Relaxed structures from a DFT study of Sc on Ge's site in GeTe (R3m)

They can include metastable forms and reference structures, such as a clean host or a free molecule. Learned potentials proposed many of the starting structures, and made any amorphous part.

A periodic cell (Ge24ScTe25, charge -1), relaxed in DD-RSH-CAM:
50
Lattice="0 0 -10.8076 10.4285 6.0209 -3.6025 0 -12.0418 -3.6025" pbc="T T T"
Ge 8.396 -4.829 -14.514
Ge 10.42 -1.188 -14.435
Te 0.047 -9.68 -12.936
Te 4.138 -9.651 -12.861
Te 2.11 -6.032 -12.92
Te 6.28 -6.038 -12.896
Te 4.189 -2.396 -12.913
Te 8.362 -2.414 -12.916
Te 6.244 1.211 -12.851
Te 8.349 4.818 -12.945
Ge 4.195 -7.26 -10.869
Ge 6.189 -3.598 -10.879
Ge 4.215 0.032 -10.925
Ge 8.307 0.019 -10.864
Ge 2.058 -3.569 -10.833
Ge 6.193 3.573 -10.832
Te 2.088 -8.459 -9.264
Te 8.337 -4.857 -9.254
Te 0.013 -4.798 -9.311
Te 4.188 -4.807 -9.31
Te 6.261 -1.179 -9.316
Te 2.065 -1.138 -9.334
Te 8.34 2.439 -9.291
Te 6.251 -8.43 -9.223
Te 10.406 6.005 -9.238
Sc 10.386 -6.041 -7.421
Ge 8.4 4.848 -7.406
Ge 0.01 -9.669 -7.281
Ge 6.265 -6.052 -7.288
Ge 0.018 -2.358 -7.311
Ge 10.41 1.14 -7.278
Ge 2.08 1.201 -7.307
Ge 6.241 1.242 -7.267
Ge 2.092 -6.037 -7.234
Ge 8.368 -2.459 -7.233
Ge 4.181 -2.426 -7.233
Te 0.018 -7.215 -5.71
Te 2.088 -3.59 -5.711
Te 6.281 -3.608 -5.708
Te 4.144 0.016 -5.665
Te 8.363 0.004 -5.709
Te 4.171 -7.241 -5.648
Te 10.391 3.631 -5.649
Ge 4.318 2.49 -3.79
Ge 2.134 -8.409 -3.72
Ge 4.168 -4.854 -3.659
Ge 2.063 -1.18 -3.68
Ge 8.318 2.428 -3.689
Ge 6.244 -1.188 -3.634
Te 1.978 1.139 -2.013

A periodic cell (Ge24ScTe25, net moment 1 μB), relaxed in DD-RSH-CAM:
50
Lattice="0 0 -10.8076 10.4285 6.0209 -3.6025 0 -12.0418 -3.6025" pbc="T T T"
Ge 8.306 -4.841 -14.47
Ge 10.406 -1.149 -14.498
Te 0.033 -9.661 -13.027
Te 6.292 1.211 -12.951
Te 8.427 4.861 -12.967
Te 2.089 -6.036 -12.915
Te 6.253 -6.021 -12.921
Te 4.183 -2.416 -12.907
Te 8.339 -2.413 -12.901
Ge 6.153 -3.551 -10.957
Ge 4.146 -7.242 -10.875
Ge 2.105 -3.619 -10.901
Ge 10.408 -3.62 -10.892
Ge 4.188 -0.023 -10.869
Ge 8.344 -0.017 -10.927
Ge 6.234 3.595 -10.854
Ge 10.391 3.588 -10.866
Te 2.08 -1.167 -9.427
Te 2.094 -8.426 -9.3
Te 0.011 -4.82 -9.294
Te 4.166 -4.805 -9.293
Te 8.36 -4.811 -9.312
Te 6.25 -1.2 -9.312
Te 4.191 2.418 -9.305
Te 8.344 2.402 -9.318
Ge 2.097 -6.001 -7.295
Ge 6.248 -6.013 -7.25
Ge 4.211 -2.463 -7.294
Ge 8.353 -2.397 -7.3
Ge 6.234 1.185 -7.272
Ge 8.339 4.813 -7.304
Ge 2.086 1.201 -7.236
Te 0.001 -7.216 -5.702
Te 4.197 -7.204 -5.745
Te 2.083 -3.617 -5.697
Te 6.263 -3.606 -5.691
Te 0.006 0 -5.709
Te 4.181 0.001 -5.699
Te 8.354 -0.017 -5.691
Te 6.265 3.615 -5.721
Ge 0.005 -4.945 -3.751
Ge 4.264 2.457 -3.786
Ge 2.077 -8.41 -3.664
Ge 4.16 -4.813 -3.725
Ge 2.071 -1.222 -3.686
Ge 6.281 -1.211 -3.691
Ge 8.347 2.389 -3.648
Te 0.015 -2.398 -2.108
Te 2.071 1.193 -2.142
Sc 0.019 0.01 -0.367
